Cubic Hf2MoAg from first principles

Hf2MoAg was built from Hf2MoPd (Fm-3m) by replacing Pd by Ag.

VASP relaxed the cell in r2SCAN, with PBE PAW potentials (Mo_sv, Ag, Hf_pv), a 500 eV cutoff, Gaussian smearing of 0.1 eV. A copy was also relaxed with PBEsol (Quantum ESPRESSO).

Computing times, on virtual CPUs of a shared Intel Xeon server
Method | k-points | One run
r2SCAN (VASP) | 9×9×9 | not given
PBEsol (Quantum ESPRESSO) | 9×9×9 | 2.5 min on 1 CPU
v2-sregTM (VASP) | 9×9×9 | not given
SCAN (GPAW) | 9×9×9 | not given
sX-LDA (VASP) | 8×8×8 | not given
HSE06 (VASP) | 8×8×8 | not given
One run is the wall time to compute the 4-atom cell from scratch, at fixed geometry with those k-points, plus any analysis of its bands, orbitals and charges, which differs between methods. sX-LDA (VASP) takes its exact exchange from every second k-point along each axis. HSE06 (VASP) takes its exact exchange from every second k-point along each axis.

The thermal expansion is from quasi-harmonic theory to first order, for the perfect crystal. Against 74 measured crystals, r2SCAN's mean coefficient was typically 10% off, and one time in ten 30% or more. PBEsol's was no worse, at 9% and 21%. The phonons were computed in supercells, with k-meshes of their own and a smearing of 0.3 eV. The learned potential's expansion is only a rough guide: typically 10% off PBEsol's, and at times a third or more. A metal's electrons add a small part, which the learned potential leaves out. The heat capacity is that of harmonic phonons and any free electrons at the static lattice, with the work of expansion. Against 65 measured crystals, the heat capacity in r2SCAN or PBEsol was typically 1.5% off, and one time in ten 5% or more.

Cubic, Fm-3m (No. 225), with a = 6.669 Å
Mo 4a (0, 0, 0)
Ag 4b (0, 0, 1/2)
Hf 8c (1/4, 1/4, 1/4)

Property | Method and value
Formation energy (eV/atom) | r2SCAN gives −0.031, PBEsol gives −0.058
Volume per atom (Å³) | r2SCAN gives 18.54, PBEsol gives 18.15
Mean linear thermal expansion coefficient at 300 K (10⁻⁶/K) | r2SCAN gives 8.00, PBEsol gives 8.09
Heat capacity at constant pressure at 300 K (J/(K·mol of atoms)) | r2SCAN gives 24.8, PBEsol gives 24.9

It has no band gap in r2SCAN, and the states at the Fermi level are mainly Hf d and Mo d. It has none in sX-LDA or HSE06 either.

At 0 K, r2SCAN finds no imaginary vibration at the zone centre.